Computed properties of HgGaSeTe (P4/mmm)

HgGaSeTe was built from InGaSeTe (P4/mmm; itself made from InTe by substitution) by replacing In by Li, then replacing Li by Cu, then replacing Cu by Hg.

How was it computed?
The geometry is from PBE (GPAW, 550 eV cutoff) under symmetry constraints. Values from the machine-learned potential PET-OMAD-S and r2SCAN (our DFT code) follow a separate relaxation.

Computing times, on virtual CPUs of a shared Intel Xeon (Granite Rapids) server
Method | k-points | One run
PBE (GPAW) | 9×9×6 | 60 s on 2 CPUs
r2SCAN (our DFT code) | 9×9×6 | not given
PET-OMAD-S | n/a | under 1 s on 1 CPU
One run is the wall time to compute the 4-atom cell from scratch, at fixed geometry with those k-points, plus any analysis of its bands, orbitals and charges, which differs between methods.

A machine-learned potential finds that this structure, once disturbed, distorts and gains at least 101 meV per atom. The density of states is a broadened average over interpolated bands, and can be 20% or more from the value at the Fermi level itself. The Fermi velocity is from interpolated bands, which at times puts it 10 to 20% too low.

Where are the atoms?
data_HgGaSeTe
_symmetry_space_group_name_H-M 'P4/mmm'
_symmetry_Int_Tables_number 123
_cell_length_a 4.163
_cell_length_b 4.163
_cell_length_c 5.86
_cell_angle_alpha 90
_cell_angle_beta 90
_cell_angle_gamma 90
loop_
_atom_site_label
_atom_site_fract_x
_atom_site_fract_y
_atom_site_fract_z
Ga1 0.5 0.5 0.5
Se1 0 0 0.5
Hg1 0 0 0
Te1 0.5 0.5 0

What does the calculation predict?
Formation energy (eV/atom): PBE gives −0.159, PET-OMAD-S gives −0.157
Volume per atom (Å³): PBE gives 25.39, PET-OMAD-S gives 23.93, r2SCAN gives 24.73
Bulk modulus (GPa): PET-OMAD-S gives 66
Density of states at E_F (states/eV per atom): PBE gives 0.41, r2SCAN gives 0.34
Mean Fermi velocity (10⁵ m/s): PBE gives 8.0, r2SCAN gives 8.9

It has no band gap in PBE.

What is known of its stability?
At 0 K, PET-OMAD-S finds it unstable, with imaginary vibration at the zone centre (down to 73i cm⁻¹).